Orthorhombic Sc2CuAl from first principles

The starting structure is a calculated one from the Alexandria database (agm003168696).

The geometry is from r2SCAN (our DFT code, 500 eV cutoff) under symmetry constraints. Values from the hybrid HSE06 (our DFT code) follow a separate relaxation.

Computing times, on virtual CPUs of a shared Intel Xeon server
Method | k-points | One run
r2SCAN (our DFT code) | 9×12×12 | 2.9 min on 1 CPU
r2SCAN (VASP) | 9×12×12 | not given
r2SCAN+SOC (our DFT code) | 9×12×12 | 3.1 min on 2 CPUs
HSE06 (our DFT code) | 7×10×10 | 2.5 min on 4 CPUs
One run is the wall time to compute the 4-atom cell from scratch, at fixed geometry with those k-points, plus any analysis of its bands, orbitals and charges, which differs between methods.

The plasma energy is the unscreened one, from the bands' slopes on the Fermi surface, which was sampled on a fine grid of its own, and not on the k-mesh. It is not the plasmon's energy, which is shifted by transitions between bands. Among metals that have been measured, Drude fits to optical data mostly come within 10% of such values for simple and noble metals. They are up to about 40% lower for transition metals and their compounds, and lower still for strongly correlated ones. The mean over directions is a root mean square. The product ρλ of resistivity and mean free path follows from the Fermi surface alone, which was sampled on a fine grid of its own, and not on the k-mesh. It assumes one mean free path λ for all electrons, and gives neither ρ nor λ by itself. The smaller it is, the less resistivity a thin film's or wire's surfaces add. As a guide to real films it is rough: among metals that have been measured, fits to resistivity against thickness match it for some, and are larger for most, at times tenfold. The mean over directions is a harmonic one. HSE06 tends to make a metal's bands too wide and its moments too large, so a GGA is often nearer to measurement.

Property | Method and value
Formation energy (eV/atom) | r2SCAN gives −0.340, HSE06 gives −0.344
Volume per atom (Å³) | r2SCAN gives 18.98, HSE06 gives 19.25
Drude plasma energy (mean over directions), in eV | r2SCAN gives 3.60
Resistivity times mean free path, ρλ (mean over directions), in 10⁻¹⁶ Ω m² | r2SCAN gives 14.2

It has no band gap in r2SCAN, and the states at the Fermi level are mainly Sc d. It has none in HSE06 either.

At 0 K, PBEsol in our DFT code finds an imaginary vibration in a supercell of 192 atoms, which may only come from too few k-points, though HSE06 finds no imaginary vibration at the zone centre.

{"space_group": "Amm2 (No. 38)", "abc_angstrom": [4.256, 3.359, 10.625], "angles": [90, 90, 90], "sites": [["Al", "2b", 0.5, 0, 0.5905], ["Sc", "2a", 0, 0, 0.0002], ["Sc", "2b", 0.5, 0, 0.3121], ["Cu", "2a", 0, 0, 0.7261]]}